Tetragonal PbSnZnSe3 from first principles

This crystal was built from PbSnZnTe3 (I4mm; itself made from PbTe by substitution) by replacing Te by Se.

Structure relaxed by r2SCAN in our DFT code. Relaxed separately: the hybrid HSEsol+SOC (our DFT code), PBEsol (our DFT code) and the machine-learned potential SevenNet-0.

Computing times, on virtual CPUs of a shared AMD EPYC server
Method | k-points | One run
r2SCAN (our DFT code) | 8×8×8 | 94 s on 1 CPU
r2SCAN (VASP) | 8×8×8 | not given
PBEsol (our DFT code) | 8×8×8 | 54 s on 1 CPU
MS-PBEl (VASP) | 8×8×8 | not given
r2SCAN+SOC (our DFT code) | 8×8×8 | 3.1 min on 2 CPUs
HSE06 (VASP) | 8×8×8 | not given
HSEsol+SOC (our DFT code) | 7×7×7 | 7.5 min on 16 CPUs
SevenNet-0 | n/a | under 1 s on 1 CPU
One run is the wall time to compute the 6-atom cell from scratch, at fixed geometry with those k-points, plus any analysis of its bands, orbitals and charges, which differs between methods. HSE06 (VASP) takes its exact exchange from every second k-point along each axis.

A machine-learned potential finds that this structure, once disturbed, distorts and gains at least 69 meV per atom. HSEsol+SOC tends to make a metal's bands too wide and its moments too large, so a GGA is often nearer to measurement. HSEsol is HSE06's screened hybrid on PBEsol in place of PBE. The density of states is a broadened average over interpolated bands, and can be 20% or more from the value at the Fermi level itself.

The crystal is tetragonal (I4mm). Its primitive cell in extended XYZ format, in Å:
6
Lattice="0 -4.2481 0 -4.2481 0 0 2.124 -2.124 -8.727" pbc="T T T"
Zn -2.124 -2.124 -5.842
Sn 0 -4.248 -8.515
Se -2.124 -2.124 -8.318
Se -2.124 -2.124 -3.398
Se 0 -4.248 -5.854
Pb 0 -4.248 -2.98

At 0 K, PBEsol finds it unstable, with imaginary vibration at the zone centre (down to 106i cm⁻¹).

Formation energy (eV/atom): r2SCAN gives −0.494, PBEsol gives −0.406, SevenNet-0 gives −0.460
Volume per atom (Å³): r2SCAN gives 26.25, HSEsol+SOC gives 25.11, PBEsol gives 24.98, SevenNet-0 gives 26.44
Density of states at E_F (states/eV per atom): r2SCAN gives 0.08, HSEsol+SOC gives 0.07, PBEsol gives 0.12
Highest phonon at Γ (cm⁻¹): PBEsol gives 211, SevenNet-0 gives 178

It has no band gap in r2SCAN. It has none in HSEsol+SOC either.